Crystal record: Cs2Rb2Na8As3P (Fmm2)

This crystal was derived from CsRbLi4As2 (Pmm2) by replacing Li by Na, then replacing 25% of the As by P in an ordered pattern.

The geometry is from HSE06 (VASP, 450 eV cutoff) under symmetry constraints. Values from r2SCAN (VASP) and the machine-learned potential SevenNet-0 follow a separate relaxation.

Computing times, on virtual CPUs of a shared Intel Xeon server
Method | k-points | One run
HSE06 (VASP) | 2×2×2 | 4.7 min on 12 CPUs
r2SCAN (VASP) | 4×4×4 | 5.4 min on 8 CPUs
r2SCAN+D3(BJ) (VASP) | 4×4×4 | 15 min on 2 CPUs
rMS-RPBEl (VASP) | 4×4×4 | 11 min on 2 CPUs
M06-SX (VASP) | 2×2×2 | 7.1 min on 8 CPUs
SevenNet-0 | n/a | under 1 s on 1 CPU
One run is the wall time to compute the 16-atom cell from scratch, at fixed geometry with those k-points, plus any analysis of its bands, orbitals and charges, which differs between methods. Semilocal runs correct the energies, forces and stresses of HSE06 (VASP) for a coarse k-mesh, and a single run's time leaves them out.

The formation energy's elemental references include orthorhombic P. The HSE06 k-mesh is coarse, which can put its gap about 0.05 eV off.

data_Cs2Rb2Na8As3P
_symmetry_space_group_name_H-M 'Fmm2'
_symmetry_Int_Tables_number 42
_cell_length_a 10.12
_cell_length_b 13.895
_cell_length_c 14.788
_cell_angle_alpha 90
_cell_angle_beta 90
_cell_angle_gamma 90
loop_
_atom_site_label
_atom_site_fract_x
_atom_site_fract_y
_atom_site_fract_z
Na1 0 0.3617 0.0059
Na2 0 0.143 0.001
Na3 0.246 0.107 0.3976
P1 0 0 0.3562
As1 0 0 0.8496
As2 0.25 0.25 0.0484
Rb1 0.2453 0 0.1679
Cs1 0 0.2483 0.2391

Method | Band gap (eV) | Formation energy (eV/atom) | Volume per atom (Å³) | Bulk modulus (GPa)
HSE06 | 0.66 | −0.396 | 32.49 | n/a
r2SCAN | 0.53 | −0.484 | 32.31 | n/a
SevenNet-0 | n/a | −0.353 | 34.08 | 12

In HSE06 the gap is indirect; the valence edge is mainly As p and P p; the conduction edge is mainly As s and Na s. Local-orbital PBEsol in the program SIESTA disagrees on the band gap, giving 0.07 eV. WC in the program GPAW disagrees on the band gap, giving 0.09 eV.

At 0 K, SevenNet-0 finds no imaginary vibration in a supercell of 64 atoms.